Computed properties of W4CuAgAl6 (C2/m)

This crystal was built from Ti2AgAl3 (Cmmm; itself made from TiAl2 by substitution) by replacing 50% of the Ag by Cu in an ordered pattern, then replacing Ti by W.

Method
r2SCAN: meta-GGA DFT, gave the structure
HSE06: hybrid DFT, relaxed for itself
PBEsol: plane-wave DFT, relaxed for itself

Computing times, on virtual CPUs of a shared AMD EPYC server
Method | k-points | One run
r2SCAN | 6×6×6 | 93 s on 1 CPU
PBEsol | 6×6×6 | 67 s on 1 CPU
r2SCAN+rVV10 | 6×6×6 | 74 s on 1 CPU
HSE06 | 6×6×6 | 2.8 min on 6 CPUs
One run is the wall time to compute the 12-atom cell from scratch, at fixed geometry with those k-points, plus any analysis of its bands, orbitals and charges, which differs between methods.

HSE06 tends to make a metal's bands too wide and its moments too large, so a GGA is often nearer to measurement. The density of states is a broadened average over interpolated bands, and can be 20% or more from the value at the Fermi level itself.

Properties
Formation energy (eV/atom): r2SCAN gives 0.061, HSE06 gives 0.081, PBEsol gives 0.062
Volume per atom (Å³): r2SCAN gives 14.87, HSE06 gives 14.98, PBEsol gives 14.77
Bulk modulus (GPa): HSE06 gives 159, PBEsol gives 172
Density of states within 0.4 eV of E_F (states/eV per atom): r2SCAN gives 0.48, HSE06 gives 0.31, PBEsol gives 0.54
Shear modulus (GPa): HSE06 gives 60, PBEsol gives 64
Debye temperature from elasticity (K): HSE06 gives 335, PBEsol gives 344

It has no band gap in r2SCAN, and the states at the Fermi level are mainly W d. It has none in HSE06 either. The force field EAM has no result, as it relaxes the crystal to another structure.

Stability
At 0 K, r2SCAN finds no imaginary vibration at the zone centre, though PBEsol finds it unstable, with imaginary vibration at the zone centre (down to 30i cm⁻¹). In r2SCAN it is unstable against its elements.

Structure
The crystal is monoclinic, C2/m (No. 12), with a = 7.977 Å, b = 7.264 Å, c = 6.462 Å, β = 107.6°. Its sites are Al 4e (1/4, 1/4, 0), 8j (0.087, 0.272, 0.350); W 4i (0.149, 0, 0.676), 4i (0.303, 0, 0.308); Cu 2a (0, 0, 0); Ag 2b (0, 1/2, 0).